Relaxed structures: WMo2VS8

Biaxial strain was applied to WMo2VS8 in the (001) plane. Positive strain is tensile. Indices refer to the conventional cell of the ordered crystal (Pmm2). The atoms and the rest of the lattice relaxed, so that the only stress is the imposed one.

WMo2VS8 (Pmm2), +1.5% biaxial strain in the (001) plane, relaxed in PBE+D3(BJ) (VASP):
{"group": "Pmm2", "cell": {"a": 3.196, "b": 12.048, "c": 5.439}, "sites": [["Mo", "1c", 0.5, 0, 0.1662], ["Mo", "1d", 0.5, 0.5, 0.8351], ["S", "2g", 0, 0.1298, 0.3308], ["S", "2g", 0, 0.3737, 0.6627], ["S", "2h", 0.5, 0.1298, 0.831], ["S", "2h", 0.5, 0.376, 0.176], ["V", "1b", 0, 0.5, 0.3332], ["W", "1a", 0, 0, 0.6644]]}

WMo2VS8 (Pmm2), +3% biaxial strain in the (001) plane, relaxed in PBE+D3(BJ) (VASP):
{"group": "Pmm2", "cell": {"a": 3.243, "b": 12.226, "c": 5.416}, "sites": [["Mo", "1c", 0.5, 0, 0.1649], ["Mo", "1d", 0.5, 0.5, 0.836], ["S", "2g", 0, 0.1276, 0.3285], ["S", "2g", 0, 0.3757, 0.6653], ["S", "2h", 0.5, 0.1276, 0.8285], ["S", "2h", 0.5, 0.3781, 0.1782], ["V", "1b", 0, 0.5, 0.3347], ["W", "1a", 0, 0, 0.6633]]}

WMo2VS8 (Pmm2), +4.5% biaxial strain in the (001) plane, relaxed in PBE+D3(BJ) (VASP):
{"group": "Pmm2", "cell": {"a": 3.291, "b": 12.404, "c": 5.393}, "sites": [["Mo", "1c", 0.5, 0, 0.1643], ["Mo", "1d", 0.5, 0.5, 0.8362], ["S", "2g", 0, 0.1254, 0.3268], ["S", "2g", 0, 0.3777, 0.6673], ["S", "2h", 0.5, 0.1254, 0.8267], ["S", "2h", 0.5, 0.3802, 0.1797], ["V", "1b", 0, 0.5, 0.3356], ["W", "1a", 0, 0, 0.6628]]}

WMo2VS8 (Pmm2), +4.5% biaxial strain in the (001) plane, other dimensions held, relaxed in PBE+D3(BJ) (VASP):
{"group": "Pmm2", "cell": {"a": 3.291, "b": 12.404, "c": 5.461}, "sites": [["Mo", "1c", 0.5, 0, 0.1653], ["Mo", "1d", 0.5, 0.5, 0.8358], ["S", "2g", 0, 0.1249, 0.3287], ["S", "2g", 0, 0.3784, 0.6656], ["S", "2h", 0.5, 0.1249, 0.8283], ["S", "2h", 0.5, 0.3806, 0.1779], ["V", "1b", 0, 0.5, 0.3342], ["W", "1a", 0, 0, 0.6635]]}
